Computed properties of BeMg4Se3Te2 (Imm2)

BeMg4Se3Te2 was modelled from BeZn4Se3Te2 (Imm2; itself made from ZnSe by substitution) by replacing Zn by Mg.

How was it computed?
Our DFT code relaxed the cell in r2SCAN, with our DFT code's soft PAW datasets, plane waves to 500 eV, Gaussian smearing of 0.02 eV. That geometry also served for the hybrid HSE06 (our DFT code). A copy was also relaxed with PBEsol (our DFT code).

Computing times, on virtual CPUs of a shared AMD EPYC server
Method | k-points | One run
r2SCAN (our DFT code) | 6×6×6 | 2.6 min on 1 CPU
PBEsol (our DFT code) | 6×6×6 | 82 s on 1 CPU
DD-r2SCANH (VASP) | 3×3×3 | not given
HSE06 (our DFT code) | 4×4×4 | 1.8 min on 2 CPUs
One run is the wall time to compute the 10-atom cell from scratch, at fixed geometry with those k-points, plus any analysis of its bands, orbitals and charges, which differs between methods. One run of DD-r2SCANH (VASP) leaves out the run for its permittivity. Semilocal runs correct the energies, forces and stresses of HSE06 (our DFT code) for a coarse k-mesh, and a single run's time leaves them out.

Spin-orbit coupling is left out of the properties listed below, though the crystal holds Te. The HSE06 k-mesh is coarse, which can put its gap about 0.05 eV off.

What does the calculation predict?
Property | Method and value
Band gap (eV) | r2SCAN gives 2.54, HSE06 gives 2.80, PBEsol gives 1.83
Formation energy (eV/atom) | r2SCAN gives −1.133, PBEsol gives −0.914
Volume per atom (Å³) | r2SCAN gives 26.99, PBEsol gives 26.66
Mean static permittivity | r2SCAN gives 8.0, PBEsol gives 8.4

In r2SCAN the gap is nearly direct; the valence edge is mainly Te p. The hybrid DD-r2SCANH in the program VASP disagrees on the band gap, giving 3.58 eV. mBEEF in the program VASP has no result, as its relaxation didn't settle in 14 steps.

What is known of its stability?
At 0 K, r2SCAN finds no imaginary vibration at the zone centre.

Where are the atoms?
data_BeMg4Se3Te2
_symmetry_space_group_name_H-M 'Imm2'
_symmetry_Int_Tables_number 44
_cell_length_a 4.193
_cell_length_b 4.228
_cell_length_c 30.445
_cell_angle_alpha 90
_cell_angle_beta 90
_cell_angle_gamma 90
loop_
_atom_site_label
_atom_site_fract_x
_atom_site_fract_y
_atom_site_fract_z
Be1 0 0 0.3901
Mg1 0 0 0.9927
Mg2 0 0 0.6086
Mg3 0 0 0.2065
Mg4 0 0 0.8038
Se1 0.5 0 0.1571
Se2 0 0.5 0.2547
Se3 0.5 0 0.3525
Te1 0 0.5 0.0502
Te2 0 0.5 0.4338